Relaxed structures: GeCSi10

One point defect at a time was put into GeCSi10: Si vacancy (site 3 of 10); Si vacancy (site 9 of 10). The perfect cell has 36 atoms. Its lattice was held, and the atoms relaxed.

A neutral Si vacancy (site 3 of 10) in GeCSi10 (P1), 36-atom cell, relaxed in PBE:
35
Lattice="3.7733 -7.5319 0.0024 1.8925 5.6521 7.9671 -5.6664 -1.886 7.9684" pbc="T T T"
Si 0.008 -2.737 2.019
Si 0.108 0.846 2.011
Si 3.832 -4.722 3.295
Si -0.01 -4.65 3.332
Ge -0.012 -0.929 3.653
Si 1.908 -4.716 4.659
C -1.939 -0.927 4.774
C 1.912 -0.922 4.805
Si 1.915 -2.576 5.829
Si -2.085 -2.537 5.82
Si -1.916 0.69 5.872
Si 1.91 0.741 5.874
Si -0.083 -2.82 7.165
Si 3.874 -2.653 7.213
Si -0.017 -6.921 7.308
Si 0 0.858 7.262
Si -3.804 -1.654 8.413
Si -0.026 -4.789 8.534
Si 0.021 2.908 8.544
Si -3.764 -4.315 8.62
Si -0.022 -1.038 8.687
Si 3.8 -0.851 8.722
Si 1.876 -4.66 9.934
Si -2.001 -1.091 9.936
Si -1.883 -4.662 9.995
Si 1.876 -0.944 10.051
Si -1.94 0.897 11.175
Ge -1.861 -2.829 11.616
Ge 1.874 -2.806 11.575
Si -0.07 0.968 12.611
C 0.014 -2.776 12.742
Si -3.728 1.003 12.67
Si 0.205 -4.358 13.839
Si 0.008 -1.144 13.833
Si -1.876 -0.813 15.265

A neutral Si vacancy (site 9 of 10) in GeCSi10 (P1), 36-atom cell, relaxed in PBE:
35
Lattice="3.7733 -7.5319 0.0024 1.8925 5.6521 7.9671 -5.6664 -1.886 7.9684" pbc="T T T"
Si 1.875 -3.15 0.653
Si -0.018 -2.799 2.011
Si 3.693 -6.594 2.055
Si -0.04 -4.688 3.382
Si 3.815 -4.715 3.377
Ge -0.05 -0.941 3.61
Si 1.893 -4.7 4.708
C 1.91 -0.951 4.719
C -1.915 -0.968 4.777
Si 1.907 -2.55 5.835
Si 2.147 0.642 5.8
Si -1.916 -2.611 5.858
Si -1.904 0.672 5.863
Si -0.141 -6.78 7.244
Si -0.001 -2.731 7.201
Si 3.795 -2.465 7.232
Si 0.132 0.901 7.221
Si -3.789 -2.956 7.258
Si -0.026 -4.722 8.506
Si 0.039 2.99 8.493
Si 3.781 -0.433 8.568
Si -3.812 -1.113 8.728
Si 0.026 -0.94 8.711
Si 1.902 -4.647 9.881
Si -1.886 -4.723 9.962
Si 1.964 -0.91 10.017
Si -1.89 -0.973 10.05
Si -1.885 1.004 11.24
Ge -1.886 -2.864 11.548
Ge 1.928 -2.819 11.542
C 0.01 -2.859 12.685
Si -3.717 0.938 12.677
Si -0.059 0.919 12.68
Si 0.013 -4.465 13.806
Si -0.242 -1.273 13.769
